Relaxed structures: NaAgCo2O4

Films of NaAgCo2O4 with (010) faces were cut to different thicknesses. Each has the bulk's composition, and bare surfaces. Indices refer to the conventional cell of the ordered crystal (C2/m). On the hexagonal axes of the simpler crystal in which Na and Ag aren't told apart, (010) is of the type {11-20}. The in-plane lattice was held at the bulk's, and all atoms relaxed.

NaAgCo2O4 (C2/m), relaxed in PBE (CP2K):
{"group": "C2/m", "cell": {"a": 11.383, "b": 2.912, "c": 5.067, "beta": 99.86}, "sites": [["Ag", "2d", 0, 0.5, 0.5], ["Co", "4i", 0.2499, 0, 0.7508], ["Na", "2a", 0, 0, 0], ["O", "4i", 0.1614, 0.5, 0.8824], ["O", "4i", 0.1633, 0, 0.3835]]}

The (010) surface of NaAgCo2O4 (C2/m), 4.3 Å film, relaxed in PBEsol (VASP):
24
Lattice="5.0017 -0.0003 0 -2.0148 10.9608 0 0 0 15.8663" pbc="T T F"
Na -1.007 5.48 6.205
Ag 2.501 0 6.371
O 3.646 1.805 6.57
O 1.684 3.795 6.628
O 1.303 7.166 6.628
O -0.659 9.156 6.57
Co 0.21 2.726 6.771
Co 2.777 8.234 6.771
Na 0 0 7.933
O 1.245 1.725 7.933
Co 2.731 2.782 7.933
O 4.246 3.863 7.933
Ag 1.493 5.48 7.933
O -1.259 7.097 7.933
Co 0.256 8.179 7.933
O 1.742 9.235 7.933
Co 0.21 2.726 9.095
Co 2.777 8.234 9.095
O 1.684 3.795 9.238
O 1.303 7.166 9.238
O 3.646 1.805 9.297
O -0.659 9.156 9.297
Ag 2.501 0 9.495
Na -1.007 5.48 9.661

The (010) surface of NaAgCo2O4 (C2/m), 4.3 Å film, relaxed in PBE (CP2K):
24
Lattice="5.0664 0.0212 0 -1.9937 11.2068 0 0 0 15.8663" pbc="T T F"
Ag 2.533 0.011 6.26
Na -0.997 5.603 6.257
O 3.714 1.866 6.548
O -0.642 9.362 6.548
O 1.704 3.855 6.599
O 1.369 7.373 6.599
Co 0.222 2.783 6.746
Co 2.851 8.445 6.746
Na 0 0 7.933
O 1.257 1.758 7.933
Co 2.767 2.838 7.933
O 4.299 3.951 7.933
Ag 1.536 5.614 7.933
O -1.226 7.277 7.933
Co 0.306 8.39 7.933
O 1.816 9.47 7.933
Co 0.222 2.783 9.12
Co 2.851 8.445 9.12
O 3.714 1.866 9.318
O 1.704 3.855 9.268
O 1.369 7.373 9.268
O -0.642 9.362 9.318
Ag 2.533 0.011 9.606
Na -0.997 5.603 9.609

The (010) surface of NaAgCo2O4 (C2/m), 5.7 Å film, relaxed in PBEsol (VASP):
32
Lattice="5.0017 -0.0003 0 -2.0148 10.9608 0 0 0 17.2995" pbc="T T F"
Na -1.007 5.48 5.937
Ag 2.501 0 6.37
O 4.062 1.584 6.63
O 2.204 3.546 6.557
O 0.783 7.414 6.557
O -1.075 9.376 6.63
Co 0.677 2.469 6.709
Co 2.31 8.491 6.709
Ag 1.493 5.48 6.995
O -0.181 3.635 7.839
O 3.168 7.326 7.839
Co 3.217 2.675 7.922
Co -0.231 8.285 7.922
Na 0 0 8.136
O 1.635 1.703 8.052
O 1.352 9.257 8.052
O 2.359 3.777 9.248
Na -1.007 5.48 9.163
O 0.627 7.184 9.248
Co 0.777 2.805 9.377
Co 2.21 8.155 9.377
O 4.176 1.845 9.46
O -1.189 9.115 9.46
Ag 2.501 0 10.305
Co 3.317 3.011 10.59
Co -0.33 7.949 10.59
O 1.79 1.934 10.742
O -0.068 3.896 10.67
O 3.055 7.065 10.67
O 1.197 9.026 10.742
Ag 1.493 5.48 10.93
Na 0 0 11.362

The (010) surface of NaAgCo2O4 (C2/m), 7.2 Å film, relaxed in PBEsol (VASP):
40
Lattice="5.0017 -0.0003 0 -2.0148 10.9608 0 0 0 18.7326" pbc="T T F"
Na -1.007 5.48 6.222
Ag 2.501 0 6.307
O 3.763 1.702 6.567
O 1.899 3.631 6.565
O 1.088 7.329 6.565
O -0.776 9.259 6.567
Co 0.374 2.621 6.671
Co 2.613 8.34 6.671
Ag 1.493 5.48 7.703
Na 0 0 7.767
Co 2.88 2.748 7.908
O -0.517 3.712 7.88
O 3.504 7.248 7.88
Co 0.107 8.212 7.908
O 1.278 1.81 8.032
O 1.709 9.151 8.032
Ag 2.501 0 9.366
O 3.735 1.806 9.366
Co 0.392 2.784 9.366
O 2.039 3.773 9.366
Na -1.007 5.48 9.366
O 0.948 7.187 9.366
Co 2.595 8.176 9.366
O -0.748 9.155 9.366
O 1.278 1.81 10.701
O 1.709 9.151 10.701
Co 2.88 2.748 10.825
Co 0.107 8.212 10.825
O -0.517 3.712 10.852
O 3.504 7.248 10.852
Na 0 0 10.966
Ag 1.493 5.48 11.03
Co 0.374 2.621 12.061
Co 2.613 8.34 12.061
O 3.763 1.702 12.166
O 1.899 3.631 12.168
O 1.088 7.329 12.168
O -0.776 9.259 12.166
Ag 2.501 0 12.426
Na -1.007 5.48 12.511
